Relaxed structures: MgCoAs

In MgCoAs, one Mg atom in 8 was replaced by Zn or In. All runs used one cell of 24 atoms, in which the atoms and the lattice relaxed.

MgCoAs (Pnma), relaxed in PBEsol:
{"group": "Pnma", "cell": {"a": 6.395, "b": 3.934, "c": 6.827}, "sites": [["As", "4c", 0.2124, 0.75, 0.3795], ["Co", "4c", 0.147, 0.25, 0.5566], ["Mg", "4c", 0.003, 0.25, 0.1829]]}

Zn substituting for Mg in MgCoAs (Pnma), 1 in 8, spin-polarized, relaxed in PBEsol:
24
Lattice="-6.3966 3.9551 0.0351 6.3966 3.9551 -0.0351 0.037 -3.9551 -6.7562" pbc="T T T"
Co 4.14 0.989 -6.501
Co -2.205 0.989 -6.354
As -4.519 0.989 -5.946
As 1.879 0.989 -5.917
Mg 0.023 -0.963 -5.521
Mg 0.023 2.941 -5.521
Mg -3.184 2.929 -4.564
Mg 3.212 3.003 -4.599
As 5.08 0.989 -4.275
As -1.352 0.989 -4.115
Co 0.968 0.989 -3.734
Co 1.016 4.944 -3.748
Co -0.9 -1.031 -3.01
Co -0.9 3.008 -3.01
As -5.03 2.975 -2.515
As 1.366 2.958 -2.55
Mg 3.239 0.989 -2.179
Zn -3.289 0.989 -2.098
Mg -0.033 0.989 -1.255
Mg 0.033 4.944 -1.226
As 4.557 2.954 -0.869
As -1.84 2.979 -0.834
Co -4.118 2.943 -0.35
Co 2.279 2.99 -0.385

In substituting for Mg in MgCoAs (Pnma), 1 in 8, spin-polarized, relaxed in PBEsol:
24
Lattice="-6.4438 3.9958 0.0346 6.4438 3.9958 -0.0346 0.0366 -3.9958 -6.7921" pbc="T T T"
Co 4.17 0.999 -6.525
Co -2.251 0.999 -6.388
As 1.885 0.999 -5.977
As -4.541 0.999 -5.945
Mg 0.071 -1.02 -5.524
Mg 0.071 3.018 -5.524
Mg 3.242 2.985 -4.657
Mg -3.201 3.008 -4.622
As -1.293 0.999 -4.26
As 5.11 0.999 -4.265
Co 0.976 0.999 -3.783
Co 1.012 4.995 -3.741
Co -0.965 -1.015 -3.025
Co -0.965 3.013 -3.025
As 1.31 2.944 -2.561
As -5.134 3.05 -2.527
In -3.202 0.999 -2.206
Mg 3.245 0.999 -2.179
Mg -0.031 0.999 -1.226
Mg 0.023 4.995 -1.24
As 4.615 2.95 -0.808
As -1.829 3.044 -0.774
Co 2.283 2.994 -0.38
Co -4.161 2.999 -0.345
